Crystal record: Na3Y2LuS6 (C2/m)

Na3Y2LuS6 was built from NaYS2 (R-3m) by replacing 33.3% of the Y by Lu in an ordered pattern.

We optimised the atoms and lattice with plane-wave PBEsol in VASP, keeping the symmetry. We then ran the hybrid HSE06@PBE (GPAW) on the result. For comparison we relaxed it with the machine-learned potential PET-OMAD-S.

Computing times, on virtual CPUs of a shared Intel Xeon server
Method | k-points | One run
PBEsol (VASP) | 4×4×4 | not given
HSE06@PBE (GPAW) | 2×2×2 | 2.1 min on 2 CPUs
PET-OMAD-S | n/a | under 1 s on 1 CPU
One run is the wall time to compute the 12-atom cell from scratch, at fixed geometry with those k-points, plus any analysis of its bands, orbitals and charges, which differs between methods.

The formation energy's elemental references include the S8 molecule. The thermal expansion is from quasi-harmonic theory to first order, for the perfect crystal. Against 85 measured crystals, PBEsol's mean coefficient was typically 8% off in insulators and 12% in metals, mostly too low, and one time in ten a quarter off or more. The phonons were computed in supercells, with k-meshes of their own. The learned potential's expansion is only a rough guide: typically 10% off PBEsol's, and at times a third or more.

Property | PBEsol | HSE06@PBE | PET-OMAD-S
Band gap (eV) | 2.12 | 3.32 | n/a
Formation energy (eV/atom) | −1.877 | n/a | n/a
Volume per atom (Å³) | 21.78 | n/a | 21.81
Mean linear thermal expansion coefficient at 300 K (10⁻⁶/K) | 17.1 | n/a | 17.2

In PBEsol the gap is indirect; the valence edge is mainly S p; the conduction edge is mainly Y d and Lu d.

At 0 K, PBEsol finds no imaginary vibration at the zone centre.

The crystal is monoclinic (C2/m). Its primitive cell in POSCAR format:
Na3Y2LuS6
1.0
5.8613 -3.384 -0.0004
5.8612 3.3839 -0.0002
-1.9541 1.1282 6.5878
Na S Lu Y
3 6 1 2
Direct
0 0 0
0.333 0.334 0
0.667 0.666 0
0.2469 0 0.7263
0.5755 0.3287 0.7266
0.9042 0.6713 0.7266
0.4245 0.6713 0.2734
0.7531 0 0.2737
0.0958 0.3287 0.2734
0.5 0 0.5
0.8334 0.3332 0.5
0.1666 0.6668 0.5